Relaxed structures: Hf3N2O3

In Hf3N2O3, one Hf atom in 12 (next to 2 N and 4 O) was replaced by Ti, Y or Nb. All runs used one cell of 32 atoms, in which the atoms and the lattice relaxed.

Ti substituting for Hf (next to 2 N and 4 O) in Hf3N2O3 (Cmcm), 1 in 12, relaxed in PBEsol:
32
Lattice="-2.0078 5.2209 0 6.0227 5.2206 0 -4.0153 0.0001 -10.3834" pbc="T T T"
Hf -2.011 6.711 -9.851
Hf -4.013 1.505 -9.784
N -1.998 2.086 -9.603
N -0.01 7.303 -9.586
O -1.985 4.768 -9.207
O -0.022 9.986 -9.172
Hf -2.007 3.213 -7.796
O -2.008 7.804 -7.78
O 2.007 7.804 -7.795
Hf 0 8.434 -7.779
O -2.029 4.766 -6.404
O 2.03 4.768 -6.368
N -2.018 2.083 -5.989
N 0.009 7.307 -5.972
Hf -2.006 6.726 -5.791
Hf 2.004 6.711 -5.724
Hf -2.009 3.705 -4.566
Hf 2.009 3.731 -4.534
N 0 3.163 -4.364
N 2.007 8.339 -4.261
O -2.012 5.67 -3.984
O 2.01 5.709 -3.916
Hf -0.003 1.994 -2.596
Ti 2.013 7.287 -2.596
O 0.02 7.811 -2.596
O 3.993 7.806 -2.596
O 2.01 5.709 -1.276
O -0.005 0.449 -1.208
N 2.007 8.339 -0.931
N 0 3.163 -0.828
Hf 2.009 3.731 -0.658
Hf 4.014 8.926 -0.626

Y substituting for Hf (next to 2 N and 4 O) in Hf3N2O3 (Cmcm), 1 in 12, relaxed in PBEsol:
32
Lattice="-2.0095 5.2659 0 6.0298 5.2664 0 -4.0196 -0.0003 -10.608" pbc="T T T"
Hf -4.021 1.502 -10.001
Hf -2.008 6.758 -9.964
N 0.006 7.353 -9.768
N -2.014 2.078 -9.738
O 0.016 10.063 -9.388
O -2.021 4.786 -9.313
O 2.011 7.861 -7.966
Hf 0.001 8.506 -7.967
Hf -2.009 3.24 -7.945
O -2.009 7.861 -7.946
O 1.999 4.786 -6.599
O -1.994 4.797 -6.524
N -0.004 7.344 -6.174
N -2.004 2.087 -6.144
Hf -2.01 6.768 -5.911
Hf 2.012 6.759 -5.948
Hf 2.015 3.742 -4.739
Hf -2.016 3.765 -4.699
N 2.012 8.448 -4.593
N -0.001 3.142 -4.515
O 2.003 5.68 -4.197
O -2.006 5.74 -4.067
Hf 0.005 2.061 -2.652
O -1.943 2.821 -2.652
O 1.941 2.816 -2.652
Y 2.005 7.228 -2.652
O 0.003 0.475 -1.237
O 2.003 5.68 -1.107
N -0.001 3.142 -0.789
N 2.012 8.448 -0.711
Hf 2.015 3.742 -0.565
Hf 4.014 9.031 -0.605

Nb substituting for Hf (next to 2 N and 4 O) in Hf3N2O3 (Cmcm), 1 in 12, spin-polarized, relaxed in PBEsol:
32
Lattice="-2.0231 5.2182 0 6.0683 5.2178 0 -4.0457 0.0002 -10.4351" pbc="T T T"
Hf -2.028 6.708 -9.867
Hf -4.041 1.499 -9.827
N -2.017 2.073 -9.635
N -0.006 7.281 -9.627
O -2.024 4.762 -9.224
O 0.001 9.97 -9.219
Hf -2.023 3.194 -7.829
O -2.023 7.795 -7.822
O 2.022 7.795 -7.83
Hf 0 8.412 -7.823
O -2.022 4.752 -6.434
O 2.022 4.762 -6.428
N -2.029 2.063 -6.026
N 0.006 7.291 -6.018
Hf -2.019 6.717 -5.826
Hf 2.018 6.708 -5.786
Hf -2.001 3.701 -4.608
Hf 2 3.731 -4.592
N 0 3.149 -4.409
N 2.022 8.366 -4.334
O -2.016 5.662 -4.009
O 2.016 5.695 -3.986
Hf 0.003 1.978 -2.609
O -1.979 2.622 -2.609
O 1.978 2.644 -2.609
Nb 2.022 7.346 -2.609
O 0.007 0.444 -1.208
O 2.016 5.695 -1.232
N 2.022 8.366 -0.884
N 0 3.149 -0.809
Hf 2 3.731 -0.625
Hf 4.068 8.919 -0.609
